Relaxed structures: LiFeN

Films of LiFeN with (11-20) faces were cut to different thicknesses. Each has the bulk's composition, and bare surfaces. Indices refer to the conventional cell of the ordered crystal (P63mc). The in-plane lattice was held at the bulk's, and all atoms relaxed.

The (11-20) surface of LiFeN (P63mc), 4.4 Å film, relaxed in PBEsol (VASP) (doubtful):
18
Lattice="8.4168 0 0 0 5.0821 0 0 0 15.9343" pbc="T T F"
Li 6.228 0.663 6.418
Li 2.019 4.419 6.418
N 4.211 0.66 6.472
N 0.003 4.422 6.472
Fe 3.919 2.29 6.787
Fe 8.127 2.793 6.787
Fe 8.197 0.165 7.967
N 7.325 1.717 7.967
Li 1.771 1.863 7.967
Li 5.979 3.219 7.967
N 3.116 3.365 7.967
Fe 3.989 4.917 7.967
Fe 3.919 2.29 9.147
Fe 8.127 2.793 9.147
N 4.211 0.66 9.462
Li 6.228 0.663 9.516
N 0.003 4.422 9.462
Li 2.019 4.419 9.516

The (11-20) surface of LiFeN (P63mc), 5.9 Å film, relaxed in PBEsol (VASP) (doubtful):
24
Lattice="8.4168 0 0 0 5.0821 0 0 0 17.4014" pbc="T T F"
Li 6.315 0.647 6.269
Li 2.107 4.435 6.269
N 4.239 0.65 6.511
N 0.03 4.432 6.511
Fe 4.307 2.204 7.208
Fe 0.099 2.878 7.208
Fe 8.04 0.233 7.94
N 7.257 1.881 7.888
N 3.049 3.201 7.888
Fe 3.832 4.849 7.94
Li 1.916 1.531 8.157
Li 6.124 3.551 8.157
Li 6.124 1.01 9.244
Li 1.916 4.072 9.244
N 3.049 0.66 9.513
Fe 3.832 2.308 9.461
Fe 8.04 2.774 9.461
N 7.257 4.422 9.513
Fe 0.099 0.337 10.193
Fe 4.307 4.745 10.193
N 0.03 1.891 10.89
N 4.239 3.191 10.89
Li 2.107 1.894 11.132
Li 6.315 3.188 11.132

The (11-20) surface of LiFeN (P63mc), 7.3 Å film, relaxed in PBEsol (VASP) (doubtful):
30
Lattice="8.4168 0 0 0 5.0821 0 0 0 18.8685" pbc="T T F"
Li 6.349 0.711 6.351
Li 2.141 4.371 6.351
N 4.293 0.672 6.527
N 0.084 4.41 6.527
Fe 4.319 2.186 7.326
Fe 0.111 2.896 7.326
N 7.249 1.8 7.898
N 3.04 3.282 7.898
Fe 8.16 0.235 7.953
Fe 3.951 4.847 7.953
Li 2.015 1.531 8.052
Li 6.224 3.551 8.052
N 3.437 0.637 9.434
Li 6.065 0.977 9.434
Fe 3.809 2.397 9.434
Fe 8.017 2.685 9.434
Li 1.857 4.105 9.434
N 7.646 4.445 9.434
Li 2.015 1.531 10.817
Li 6.224 3.551 10.817
Fe 8.16 0.235 10.916
Fe 3.951 4.847 10.916
N 7.249 1.8 10.97
N 3.04 3.282 10.97
Fe 4.319 2.186 11.542
Fe 0.111 2.896 11.542
N 4.293 0.672 12.342
N 0.084 4.41 12.342
Li 6.349 0.711 12.517
Li 2.141 4.371 12.517

The (11-20) surface of LiFeN (P63mc), 8.8 Å film, relaxed in PBEsol (VASP) (doubtful):
36
Lattice="8.4168 0 0 0 5.0821 0 0 0 20.3357" pbc="T T F"
Li 6.328 0.612 6.4
Li 2.12 4.47 6.4
N 4.165 0.561 6.464
N 8.374 4.521 6.464
Fe 4.159 1.961 7.485
Fe 8.368 3.121 7.485
Fe 8.269 0.33 7.955
N 7.257 1.799 8.014
N 3.049 3.283 8.014
Fe 4.06 4.752 7.955
Li 1.937 1.682 8.296
Li 6.145 3.4 8.296
N 4.05 1.097 9.113
N 8.258 3.985 9.113
Li 6.018 0.904 9.239
Li 1.81 4.178 9.239
Fe 8.033 2.276 9.691
Fe 3.824 2.806 9.691
Fe 3.824 0.265 10.645
Fe 8.033 4.817 10.645
Li 1.81 1.637 11.097
Li 6.018 3.445 11.097
N 8.258 1.444 11.223
N 4.05 3.638 11.223
Li 6.145 0.859 12.04
Li 1.937 4.223 12.04
N 3.049 0.742 12.322
N 7.257 4.34 12.322
Fe 4.06 2.211 12.381
Fe 8.269 2.871 12.381
Fe 8.368 0.58 12.85
Fe 4.159 4.502 12.85
Li 2.12 1.929 13.935
N 8.374 1.98 13.872
N 4.165 3.102 13.872
Li 6.328 3.153 13.935
